Relaxed structures: Sc2MnAuC

In Sc2MnAuC at 4 GPa, every Mn atom was replaced by Ti, Cr, Fe or Cu. Each began in the structure of Sc2MnAuC, and the atoms and the lattice relaxed at 4 GPa within its symmetry.

Sc2MnAuC (P4/mmm), at 4 GPa, spin-polarized, not the ground state, relaxed in MS-PBEl (VASP):
{"group": "P4/mmm", "cell": {"a": 4.517, "c": 3.865}, "sites": [["Au", "1c", 0.5, 0.5, 0], ["C", "1b", 0, 0, 0.5], ["Mn", "1a", 0, 0, 0], ["Sc", "2e", 0, 0.5, 0.5]]}

Sc2MnAuC (P4/mmm), at 4 GPa, spin-polarized, not the ground state, relaxed in r2SCAN+rVV10 (our DFT code):
{"group": "P4/mmm", "cell": {"a": 4.473, "c": 3.872}, "sites": [["Au", "1c", 0.5, 0.5, 0], ["C", "1b", 0, 0, 0.5], ["Mn", "1a", 0, 0, 0], ["Sc", "2e", 0, 0.5, 0.5]]}

Sc2MnAuC (P4/mmm), at 4 GPa, spin-polarized, not the ground state, relaxed in HSE03 (our DFT code):
{"group": "P4/mmm", "cell": {"a": 4.489, "c": 3.956}, "sites": [["Au", "1c", 0.5, 0.5, 0], ["C", "1b", 0, 0, 0.5], ["Mn", "1a", 0, 0, 0], ["Sc", "2e", 0, 0.5, 0.5]]}

Sc2TiAuC (P4/mmm), at 4 GPa, relaxed in r2SCAN (our DFT code):
{"group": "P4/mmm", "cell": {"a": 4.458, "c": 4.076}, "sites": [["Au", "1c", 0.5, 0.5, 0], ["C", "1b", 0, 0, 0.5], ["Sc", "2e", 0, 0.5, 0.5], ["Ti", "1a", 0, 0, 0]]}

Sc2TiAuC (P4/mmm), at 4 GPa, relaxed in PBEsol (our DFT code):
{"group": "P4/mmm", "cell": {"a": 4.416, "c": 4.056}, "sites": [["Au", "1c", 0.5, 0.5, 0], ["C", "1b", 0, 0, 0.5], ["Sc", "2e", 0, 0.5, 0.5], ["Ti", "1a", 0, 0, 0]]}

Sc2TiAuC (P4/mmm), at 4 GPa, relaxed in r2SCAN+rVV10 (our DFT code):
{"group": "P4/mmm", "cell": {"a": 4.443, "c": 4.07}, "sites": [["Au", "1c", 0.5, 0.5, 0], ["C", "1b", 0, 0, 0.5], ["Sc", "2e", 0, 0.5, 0.5], ["Ti", "1a", 0, 0, 0]]}

Sc2TiAuC (P4/mmm), at 4 GPa, relaxed in HSE06 (our DFT code):
{"group": "P4/mmm", "cell": {"a": 4.463, "c": 4.056}, "sites": [["Au", "1c", 0.5, 0.5, 0], ["C", "1b", 0, 0, 0.5], ["Sc", "2e", 0, 0.5, 0.5], ["Ti", "1a", 0, 0, 0]]}

Sc2CrAuC (P4/mmm), at 4 GPa, spin-polarized, relaxed in r2SCAN (our DFT code):
{"group": "P4/mmm", "cell": {"a": 4.52, "c": 3.83}, "sites": [["Au", "1c", 0.5, 0.5, 0], ["C", "1b", 0, 0, 0.5], ["Cr", "1a", 0, 0, 0], ["Sc", "2e", 0, 0.5, 0.5]]}

Sc2CrAuC (P4/mmm), at 4 GPa, spin-polarized, relaxed in PBEsol (our DFT code):
{"group": "P4/mmm", "cell": {"a": 4.435, "c": 3.787}, "sites": [["Au", "1c", 0.5, 0.5, 0], ["C", "1b", 0, 0, 0.5], ["Cr", "1a", 0, 0, 0], ["Sc", "2e", 0, 0.5, 0.5]]}

Sc2CrAuC (P4/mmm), at 4 GPa, spin-polarized, relaxed in r2SCAN+rVV10 (our DFT code):
{"group": "P4/mmm", "cell": {"a": 4.503, "c": 3.821}, "sites": [["Au", "1c", 0.5, 0.5, 0], ["C", "1b", 0, 0, 0.5], ["Cr", "1a", 0, 0, 0], ["Sc", "2e", 0, 0.5, 0.5]]}

Sc2CrAuC (P4/mmm), at 4 GPa, spin-polarized, relaxed in HSE06 (our DFT code):
{"group": "P4/mmm", "cell": {"a": 4.534, "c": 3.839}, "sites": [["Au", "1c", 0.5, 0.5, 0], ["C", "1b", 0, 0, 0.5], ["Cr", "1a", 0, 0, 0], ["Sc", "2e", 0, 0.5, 0.5]]}

Sc2FeAuC (P4/mmm), at 4 GPa, relaxed in r2SCAN (our DFT code):
{"group": "P4/mmm", "cell": {"a": 4.539, "c": 3.588}, "sites": [["Au", "1c", 0.5, 0.5, 0], ["C", "1b", 0, 0, 0.5], ["Fe", "1a", 0, 0, 0], ["Sc", "2e", 0, 0.5, 0.5]]}

Sc2FeAuC (P4/mmm), at 4 GPa, relaxed in PBEsol (our DFT code):
{"group": "P4/mmm", "cell": {"a": 4.494, "c": 3.58}, "sites": [["Au", "1c", 0.5, 0.5, 0], ["C", "1b", 0, 0, 0.5], ["Fe", "1a", 0, 0, 0], ["Sc", "2e", 0, 0.5, 0.5]]}

Sc2FeAuC (P4/mmm), at 4 GPa, relaxed in r2SCAN+rVV10 (our DFT code):
{"group": "P4/mmm", "cell": {"a": 4.523, "c": 3.582}, "sites": [["Au", "1c", 0.5, 0.5, 0], ["C", "1b", 0, 0, 0.5], ["Fe", "1a", 0, 0, 0], ["Sc", "2e", 0, 0.5, 0.5]]}

Sc2FeAuC (P4/mmm), at 4 GPa, relaxed in HSE06 (our DFT code):
{"group": "P4/mmm", "cell": {"a": 4.538, "c": 3.571}, "sites": [["Au", "1c", 0.5, 0.5, 0], ["C", "1b", 0, 0, 0.5], ["Fe", "1a", 0, 0, 0], ["Sc", "2e", 0, 0.5, 0.5]]}

Sc2CuAuC (P4/mmm), at 4 GPa, relaxed in r2SCAN (our DFT code):
{"group": "P4/mmm", "cell": {"a": 4.482, "c": 3.788}, "sites": [["Au", "1c", 0.5, 0.5, 0], ["C", "1b", 0, 0, 0.5], ["Cu", "1a", 0, 0, 0], ["Sc", "2e", 0, 0.5, 0.5]]}

Sc2CuAuC (P4/mmm), at 4 GPa, relaxed in PBEsol (our DFT code):
{"group": "P4/mmm", "cell": {"a": 4.445, "c": 3.763}, "sites": [["Au", "1c", 0.5, 0.5, 0], ["C", "1b", 0, 0, 0.5], ["Cu", "1a", 0, 0, 0], ["Sc", "2e", 0, 0.5, 0.5]]}

Sc2CuAuC (P4/mmm), at 4 GPa, relaxed in MS-PBEl (VASP):
{"group": "P4/mmm", "cell": {"a": 4.503, "c": 3.805}, "sites": [["Au", "1c", 0.5, 0.5, 0], ["C", "1b", 0, 0, 0.5], ["Cu", "1a", 0, 0, 0], ["Sc", "2e", 0, 0.5, 0.5]]}

Sc2CuAuC (P4/mmm), at 4 GPa, relaxed in r2SCAN+rVV10 (our DFT code):
{"group": "P4/mmm", "cell": {"a": 4.469, "c": 3.776}, "sites": [["Au", "1c", 0.5, 0.5, 0], ["C", "1b", 0, 0, 0.5], ["Cu", "1a", 0, 0, 0], ["Sc", "2e", 0, 0.5, 0.5]]}

Sc2CuAuC (P4/mmm), at 4 GPa, relaxed in HSE06 (our DFT code):
{"group": "P4/mmm", "cell": {"a": 4.48, "c": 3.829}, "sites": [["Au", "1c", 0.5, 0.5, 0], ["C", "1b", 0, 0, 0.5], ["Cu", "1a", 0, 0, 0], ["Sc", "2e", 0, 0.5, 0.5]]}

Sc2CuAuC (P4/mmm), at 4 GPa, relaxed in HSE03 (our DFT code):
{"group": "P4/mmm", "cell": {"a": 4.484, "c": 3.828}, "sites": [["Au", "1c", 0.5, 0.5, 0], ["C", "1b", 0, 0, 0.5], ["Cu", "1a", 0, 0, 0], ["Sc", "2e", 0, 0.5, 0.5]]}
